Relaxed structures: TaNb3N4

In TaNb3N4, every N atom was replaced by C or P. Each began in the structure of TaNb3N4, and the atoms and the lattice relaxed within its symmetry.

TaNb3N4 (C2/m), unstable to distortion according to a learned potential, relaxed in PBE (CP2K):
{"group": "C2/m", "cell": {"a": 10.347, "b": 3.104, "c": 5.462, "beta": 99.54}, "sites": [["N", "4i", 0.1204, 0.5, 0.8464], ["N", "4i", 0.1255, 0, 0.3913], ["Nb", "2a", 0, 0, 0], ["Nb", "4i", 0.2372, 0.5, 0.2216], ["Ta", "2d", 0, 0.5, 0.5]]}

TaNb3C4 (C2/m), relaxed in PBE (CP2K):
{"group": "C2/m", "cell": {"a": 10.493, "b": 3.162, "c": 5.481, "beta": 100.02}, "sites": [["C", "4i", 0.1231, 0, 0.3772], ["C", "4i", 0.1243, 0.5, 0.872], ["Nb", "2a", 0, 0, 0], ["Nb", "4i", 0.249, 0.5, 0.2489], ["Ta", "2d", 0, 0.5, 0.5]]}

TaNb3P4 (C2/m), unstable to distortion according to a learned potential, relaxed in PBE (CP2K):
{"group": "C2/m", "cell": {"a": 11.89, "b": 3.566, "c": 6.263, "beta": 98.65}, "sites": [["Nb", "2a", 0, 0, 0], ["Nb", "4i", 0.2396, 0.5, 0.2092], ["P", "4i", 0.1197, 0.5, 0.8575], ["P", "4i", 0.1318, 0, 0.3881], ["Ta", "2d", 0, 0.5, 0.5]]}

TaNb3C4 (C2/m), held on the lattice of TaNb3N4, relaxed in PBE (CP2K):
{"group": "C2/m", "cell": {"a": 10.353, "b": 3.102, "c": 5.461, "beta": 99.52}, "sites": [["C", "4i", 0.1234, 0, 0.3773], ["C", "4i", 0.1242, 0.5, 0.8718], ["Nb", "2a", 0, 0, 0], ["Nb", "4i", 0.2488, 0.5, 0.2482], ["Ta", "2d", 0, 0.5, 0.5]]}
